Relaxed structures: AlN

In AlN, one Al atom in 16 was replaced by Mg, Ga or In. All runs used one cell of 32 atoms, in which the atoms and the lattice relaxed.

Mg substituting for Al in AlN (Fm-3m), 1 in 16, relaxed in PBEsol (VASP):
{"group": "Im-3m", "cell": {"a": 8.121}, "sites": [["Al", "6b", 0, 0, 0.5], ["Al", "24h", 0, 0.2493, 0.2493], ["Mg", "2a", 0, 0, 0], ["N", "8c", 0.25, 0.25, 0.25], ["N", "12d", 0, 0.25, 0.5], ["N", "12e", 0, 0, 0.2586]]}

Ga substituting for Al in AlN (Fm-3m), 1 in 16, relaxed in PBEsol (VASP):
{"group": "Im-3m", "cell": {"a": 8.114}, "sites": [["Al", "6b", 0, 0, 0.5], ["Al", "24h", 0, 0.2507, 0.2507], ["Ga", "2a", 0, 0, 0], ["N", "8c", 0.25, 0.25, 0.25], ["N", "12d", 0, 0.25, 0.5], ["N", "12e", 0, 0, 0.2542]]}

In substituting for Al in AlN (Fm-3m), 1 in 16, relaxed in PBEsol (VASP):
{"group": "Im-3m", "cell": {"a": 8.188}, "sites": [["Al", "6b", 0, 0, 0.5], ["Al", "24h", 0, 0.2529, 0.2529], ["In", "2a", 0, 0, 0], ["N", "8c", 0.25, 0.25, 0.25], ["N", "12d", 0, 0.25, 0.5], ["N", "12e", 0, 0, 0.2637]]}
